Orthorhombic Hf2ZrTiN2 from first principles

The starting structure is that of Hf2N (P4_2/mnm), with 1/4 of the Hf replaced by Zr and 1/4 of the Hf replaced by Ti in one ordered arrangement.

How was it computed?
We optimised the atoms and lattice with plane-wave r2SCAN in our DFT code, keeping the symmetry. For comparison we relaxed it with PBEsol (our DFT code).

Computing times, on virtual CPUs of a shared AMD EPYC server
Method | k-points | One run
r2SCAN (our DFT code) | 11×7×7 | 57 s on 1 CPU
r2SCAN (VASP) | 11×7×7 | not given
PBEsol (our DFT code) | 11×7×7 | 54 s on 1 CPU
r2SCAN+D3(BJ) (our DFT code) | 11×7×7 | 50 s on 1 CPU
OFR2 (VASP) | 11×7×7 | not given
HSE06 (our DFT code) | 9×6×6 | 1.7 min on 4 CPUs
PBEsol+DMFT (w2dynamics) | 12×8×8 | not given
One run is the wall time to compute the 6-atom cell from scratch, at fixed geometry with those k-points, plus any analysis of its bands, orbitals and charges, which differs between methods. DMFT's k-points and times are for primitive cells, which can have fewer atoms, and one run covers its bands and all the iterations of its loop.

The plasma energy is the unscreened one, from the bands' slopes on the Fermi surface, which was sampled on a fine grid of its own, and not on the k-mesh. It is not the plasmon's energy, which is shifted by transitions between bands. Among metals that have been measured, Drude fits to optical data mostly come within 10% of such values for simple and noble metals. They are up to about 40% lower for transition metals and their compounds, and lower still for strongly correlated ones. The mean over directions is a root mean square. Spin-orbit coupling can matter with Hf: in tests on metals with 5d elements, it lowered the plasma energy by 5% typically and 17% at most. The product ρλ of resistivity and mean free path follows from the Fermi surface alone, which was sampled on a fine grid of its own, and not on the k-mesh. It assumes one mean free path λ for all electrons, and gives neither ρ nor λ by itself. The smaller it is, the less resistivity a thin film's or wire's surfaces add. As a guide to real films it is rough: among metals that have been measured, fits to resistivity against thickness match it for some, and are larger for most, at times tenfold. The mean over directions is a harmonic one. Spin-orbit coupling can matter with Hf: in tests on W and Pt, it raised ρλ by 10 to 25%.

Where are the atoms?
data_Hf2ZrTiN2
_symmetry_space_group_name_H-M 'Amm2'
_symmetry_Int_Tables_number 38
_cell_length_a 3.209
_cell_length_b 7.534
_cell_length_c 7.338
_cell_angle_alpha 90
_cell_angle_beta 90
_cell_angle_gamma 90
loop_
_atom_site_label
_atom_site_fract_x
_atom_site_fract_y
_atom_site_fract_z
N1 0 0 0.9835
N2 0.5 0 0.5113
Ti1 0.5 0 0.8001
Zr1 0.5 0 0.2031
Hf1 0 0.2935 0.001

What does the calculation predict?
Property | Method and value
Formation energy (eV/atom) | r2SCAN gives −1.361, PBEsol gives −1.358
Volume per atom (Å³) | r2SCAN gives 14.79, PBEsol gives 14.48
Drude plasma energy (mean over directions), in eV | r2SCAN gives 3.82, PBEsol gives 3.82
Resistivity times mean free path, ρλ (mean over directions), in 10⁻¹⁶ Ω m² | r2SCAN gives 15.4, PBEsol gives 14.8

It has no band gap in r2SCAN, and the states at the Fermi level are mainly Hf d and Ti d. It has none in HSE06 either. Dynamical mean-field theory (PBEsol+DMFT in w2dynamics; U = 4.6 eV and J = 0.57 eV on Ti d; a static U of 6 eV on N p) describes the paramagnet at 600 K. Such results depend on U and J, and some true Mott insulators stay metals. The paramagnet is a Fermi liquid. It has a mass enhancement of 1.1 and no large unscreened d moment.

What is known of its stability?
At 0 K, PBEsol finds no imaginary vibration in a supercell of 96 atoms, though the machine-learned potential PET-MAD-S 1.6 finds it unstable against strain.